Monoclinic HfTiZr2Pt2Si6 from first principles

HfTiZr2Pt2Si6 was derived from TiNbNiSi3 (Amm2; itself made from TiSi2 by substitution) by replacing Nb by Zr, then replacing 50% of the Ti by Hf in an ordered pattern, then replacing Ni by Pt.

We optimised the atoms and lattice with plane-wave PBEsol in Quantum ESPRESSO, keeping the symmetry. We then ran the hybrid HSE06 (VASP) on the result. For comparison we relaxed it with the machine-learned potential SevenNet-l3i5.

Computing times, on virtual CPUs of a shared Intel Xeon server
Method | k-points | One run
PBEsol (Quantum ESPRESSO) | 6×6×5 | 6.3 min on 8 CPUs
r2SCAN (GPAW) | 6×6×5 | not given
r2SCAN-L (VASP) | 6×6×5 | not given
HSE06 (VASP) | 6×6×6 | not given
SevenNet-l3i5 | n/a | under 1 s on 1 CPU
One run is the wall time to compute the 12-atom cell from scratch, at fixed geometry with those k-points, plus any analysis of its bands, orbitals and charges, which differs between methods. HSE06 (VASP) takes its exact exchange from every second k-point along each axis.

HSE06 tends to make a metal's bands too wide and its moments too large, so a GGA is often nearer to measurement. The density of states is a broadened average over interpolated bands, and can be 20% or more from the value at the Fermi level itself.

The crystal is monoclinic (Cm). Its primitive cell in extended XYZ format, in Å:
12
Lattice="3.6872 3.666 0.1703 -3.6872 3.666 0.1703 0 -1.5094 7.0491" pbc="T T T"
Si -1.844 4.01 6.56
Si 1.844 3.998 6.571
Si 0.017 5.414 1.172
Si -0.017 1.748 1.002
Si -1.844 1.983 3.745
Si 1.844 1.953 3.655
Hf -1.844 3.598 1.597
Ti 1.844 3.545 1.499
Pt -0.077 0.297 3.388
Pt 0.077 3.963 3.559
Zr -0.005 5.879 5.964
Zr 0.005 2.213 5.794

Formation energy (eV/atom): PBEsol gives −0.686, SevenNet-l3i5 gives −0.682
Volume per atom (Å³): PBEsol gives 16.04, SevenNet-l3i5 gives 16.82
Bulk modulus (GPa): SevenNet-l3i5 gives 142
Density of states within 0.4 eV of E_F (states/eV per atom): PBEsol gives 0.53, HSE06 gives 0.38

It has no band gap in PBEsol. It has none in HSE06 either.

At 0 K, SevenNet-l3i5 finds no imaginary vibration in a supercell of 48 atoms.